Relaxed structures: MoSTe

In MoSTe, every Mo atom was replaced by Ta, W or Pt. Each began in the structure of MoSTe, and the atoms and the lattice relaxed within its symmetry.

MoSTe (R3m), relaxed in PBE+D3(BJ) (VASP):
{"group": "R3m", "cell": {"a": 3.324, "c": 18.939}, "sites": [["Mo", "3a", 0, 0, 0.0073], ["S", "3a", 0, 0, 0.7514], ["Te", "3a", 0, 0, 0.5726]]}

MoSTe (R3m), relaxed in r2SCAN+rVV10 (VASP):
{"group": "R3m", "cell": {"a": 3.358, "c": 19.657}, "sites": [["Mo", "3a", 0, 0, 0.9933], ["S", "3a", 0, 0, 0.2522], ["Te", "3a", 0, 0, 0.4232]]}

MoSTe (R3m), relaxed in optB88-vdW (CP2K):
{"group": "R3m", "cell": {"a": 3.405, "c": 19.733}, "sites": [["Mo", "3a", 0, 0, 0.9928], ["S", "3a", 0, 0, 0.252], ["Te", "3a", 0, 0, 0.4239]]}

TaSTe (R3m), relaxed in PBE+D3(BJ) (VASP):
{"group": "R3m", "cell": {"a": 3.466, "c": 18.972}, "sites": [["S", "3a", 0, 0, 0.7508], ["Ta", "3a", 0, 0, 0.0085], ["Te", "3a", 0, 0, 0.572]]}

WSTe (R3m), relaxed in PBE+D3(BJ) (VASP):
{"group": "R3m", "cell": {"a": 3.324, "c": 19.133}, "sites": [["S", "3a", 0, 0, 0.7511], ["Te", "3a", 0, 0, 0.5731], ["W", "3a", 0, 0, 0.0071]]}

PtSTe (R3m), unstable to distortion according to a learned potential, relaxed in PBE+D3(BJ) (VASP):
{"group": "R3m", "cell": {"a": 3.688, "c": 15.676}, "sites": [["Pt", "3a", 0, 0, 0.0039], ["S", "3a", 0, 0, 0.7587], ["Te", "3a", 0, 0, 0.5687]]}

PtSTe (R3m), unstable to distortion according to a learned potential, relaxed in r2SCAN+rVV10 (VASP):
{"group": "R3m", "cell": {"a": 3.767, "c": 16.01}, "sites": [["Pt", "3a", 0, 0, 0.0013], ["S", "3a", 0, 0, 0.7535], ["Te", "3a", 0, 0, 0.5766]]}

PtSTe (R3m), unstable to distortion according to a learned potential, relaxed in optB88-vdW (CP2K):
{"group": "R3m", "cell": {"a": 3.713, "c": 16.971}, "sites": [["Pt", "3a", 0, 0, 0.008], ["S", "3a", 0, 0, 0.7519], ["Te", "3a", 0, 0, 0.5714]]}

TaSTe (R3m), held on the lattice of MoSTe, relaxed in PBE+D3(BJ) (VASP):
{"group": "R3m", "cell": {"a": 3.324, "c": 18.938}, "sites": [["S", "3a", 0, 0, 0.246], ["Ta", "3a", 0, 0, 0.9914], ["Te", "3a", 0, 0, 0.4313]]}
